Relaxed structures: AlB3N4

Hydrostatic pressure was applied to AlB3N4. The atoms and the lattice relaxed at each pressure.

AlB3N4 (P-6m2), unstable to distortion according to a learned potential, relaxed in rev-vdW-DF2 (VASP):
{"group": "P-6m2", "cell": {"a": 2.635, "c": 26.857}, "sites": [["Al", "2g", 0, 0, 0.1324], ["B", "1e", "2/3", "1/3", 0], ["B", "1f", "2/3", "1/3", 0.5], ["B", "2g", 0, 0, 0.3793], ["B", "2i", "2/3", "1/3", 0.2583], ["N", "1a", 0, 0, 0], ["N", "1b", 0, 0, 0.5], ["N", "2g", 0, 0, 0.2585], ["N", "2h", "1/3", "2/3", 0.1064], ["N", "2h", "1/3", "2/3", 0.3793]]}

AlB3N4 (P-6m2), at 2 GPa, relaxed in rev-vdW-DF2 (VASP):
{"group": "P-6m2", "cell": {"a": 2.634, "c": 24.717}, "sites": [["Al", "2g", 0, 0, 0.1398], ["B", "1e", "2/3", "1/3", 0], ["B", "1f", "2/3", "1/3", 0.5], ["B", "2g", 0, 0, 0.3751], ["B", "2i", "2/3", "1/3", 0.251], ["N", "1a", 0, 0, 0], ["N", "1b", 0, 0, 0.5], ["N", "2g", 0, 0, 0.2513], ["N", "2h", "1/3", "2/3", 0.1117], ["N", "2h", "1/3", "2/3", 0.3751]]}

AlB3N4 (P-6m2), at 4 GPa, relaxed in rev-vdW-DF2 (VASP):
{"group": "P-6m2", "cell": {"a": 2.625, "c": 23.777}, "sites": [["Al", "2g", 0, 0, 0.1434], ["B", "1e", "2/3", "1/3", 0], ["B", "1f", "2/3", "1/3", 0.5], ["B", "2g", 0, 0, 0.3742], ["B", "2i", "2/3", "1/3", 0.2495], ["N", "1a", 0, 0, 0], ["N", "1b", 0, 0, 0.5], ["N", "2g", 0, 0, 0.2499], ["N", "2h", "1/3", "2/3", 0.1129], ["N", "2h", "1/3", "2/3", 0.3742]]}

AlB3N4 (P-6m2), at 6 GPa, relaxed in rev-vdW-DF2 (VASP):
{"group": "P-6m2", "cell": {"a": 2.617, "c": 23.168}, "sites": [["Al", "2g", 0, 0, 0.1455], ["B", "1e", "2/3", "1/3", 0], ["B", "1f", "2/3", "1/3", 0.5], ["B", "2g", 0, 0, 0.3741], ["B", "2i", "2/3", "1/3", 0.2492], ["N", "1a", 0, 0, 0], ["N", "1b", 0, 0, 0.5], ["N", "2g", 0, 0, 0.2498], ["N", "2h", "1/3", "2/3", 0.113], ["N", "2h", "1/3", "2/3", 0.3741]]}

AlB3N4 (P-6m2), at 8 GPa, relaxed in rev-vdW-DF2 (VASP):
{"group": "P-6m2", "cell": {"a": 2.609, "c": 22.728}, "sites": [["Al", "2g", 0, 0, 0.1469], ["B", "1e", "2/3", "1/3", 0], ["B", "1f", "2/3", "1/3", 0.5], ["B", "2g", 0, 0, 0.3743], ["B", "2i", "2/3", "1/3", 0.2495], ["N", "1a", 0, 0, 0], ["N", "1b", 0, 0, 0.5], ["N", "2g", 0, 0, 0.2503], ["N", "2h", "1/3", "2/3", 0.1129], ["N", "2h", "1/3", "2/3", 0.3743]]}
